Relaxed structures: Mg3PtAu2

In Mg3PtAu2, every Mg atom was replaced by Cd or In. Each began in the structure of Mg3PtAu2, and the atoms and the lattice relaxed within its symmetry.

Mg3PtAu2 (P4/mmm), relaxed in PBEsol (VASP):
{"group": "P4/mmm", "cell": {"a": 3.174, "c": 9.881}, "sites": [["Au", "2h", 0.5, 0.5, 0.1733], ["Mg", "1a", 0, 0, 0], ["Mg", "2g", 0, 0, 0.3442], ["Pt", "1d", 0.5, 0.5, 0.5]]}

Mg3PtAu2 (P4/mmm), relaxed in OFR2 (VASP):
{"group": "P4/mmm", "cell": {"a": 3.166, "c": 9.856}, "sites": [["Au", "2h", 0.5, 0.5, 0.173], ["Mg", "1a", 0, 0, 0], ["Mg", "2g", 0, 0, 0.3441], ["Pt", "1d", 0.5, 0.5, 0.5]]}

Mg3PtAu2 (P4/mmm), relaxed in LDA (SIESTA):
{"group": "P4/mmm", "cell": {"a": 3.153, "c": 9.75}, "sites": [["Au", "2h", 0.5, 0.5, 0.1722], ["Mg", "1a", 0, 0, 0], ["Mg", "2g", 0, 0, 0.3429], ["Pt", "1d", 0.5, 0.5, 0.5]]}

Cd3PtAu2 (P4/mmm), relaxed in r2SCAN (VASP):
{"group": "P4/mmm", "cell": {"a": 3.067, "c": 11.653}, "sites": [["Au", "2h", 0.5, 0.5, 0.1697], ["Cd", "1a", 0, 0, 0], ["Cd", "2g", 0, 0, 0.3422], ["Pt", "1d", 0.5, 0.5, 0.5]]}

Cd3PtAu2 (P4/mmm), relaxed in OFR2 (VASP):
{"group": "P4/mmm", "cell": {"a": 3.034, "c": 11.627}, "sites": [["Au", "2h", 0.5, 0.5, 0.1695], ["Cd", "1a", 0, 0, 0], ["Cd", "2g", 0, 0, 0.3415], ["Pt", "1d", 0.5, 0.5, 0.5]]}

In3PtAu2 (P4/mmm), unstable to distortion according to a learned potential, relaxed in r2SCAN (VASP):
{"group": "P4/mmm", "cell": {"a": 3.616, "c": 8.925}, "sites": [["Au", "2h", 0.5, 0.5, 0.1701], ["In", "1a", 0, 0, 0], ["In", "2g", 0, 0, 0.339], ["Pt", "1d", 0.5, 0.5, 0.5]]}

In3PtAu2 (P4/mmm), unstable to distortion according to a learned potential, relaxed in OFR2 (VASP):
{"group": "P4/mmm", "cell": {"a": 3.584, "c": 8.905}, "sites": [["Au", "2h", 0.5, 0.5, 0.1704], ["In", "1a", 0, 0, 0], ["In", "2g", 0, 0, 0.339], ["Pt", "1d", 0.5, 0.5, 0.5]]}

In3PtAu2 (P4/mmm), unstable to distortion according to a learned potential, relaxed in LDA (SIESTA):
{"group": "P4/mmm", "cell": {"a": 3.509, "c": 9.053}, "sites": [["Au", "2h", 0.5, 0.5, 0.1714], ["In", "1a", 0, 0, 0], ["In", "2g", 0, 0, 0.3396], ["Pt", "1d", 0.5, 0.5, 0.5]]}

In3PtAu2 (P4/mmm), held on the lattice of Mg3PtAu2, relaxed in PBEsol (VASP):
{"group": "P4/mmm", "cell": {"a": 3.174, "c": 9.882}, "sites": [["Au", "2h", 0.5, 0.5, 0.1709], ["In", "1a", 0, 0, 0], ["In", "2g", 0, 0, 0.3409], ["Pt", "1d", 0.5, 0.5, 0.5]]}

In3PtAu2 (P4/mmm), held on the lattice of Mg3PtAu2, relaxed in r2SCAN (VASP):
{"group": "P4/mmm", "cell": {"a": 3.185, "c": 9.898}, "sites": [["Au", "2h", 0.5, 0.5, 0.1709], ["In", "1a", 0, 0, 0], ["In", "2g", 0, 0, 0.3411], ["Pt", "1d", 0.5, 0.5, 0.5]]}

In3PtAu2 (P4/mmm), held on the lattice of Mg3PtAu2, relaxed in OFR2 (VASP):
{"group": "P4/mmm", "cell": {"a": 3.166, "c": 9.857}, "sites": [["Au", "2h", 0.5, 0.5, 0.1707], ["In", "1a", 0, 0, 0], ["In", "2g", 0, 0, 0.3408], ["Pt", "1d", 0.5, 0.5, 0.5]]}
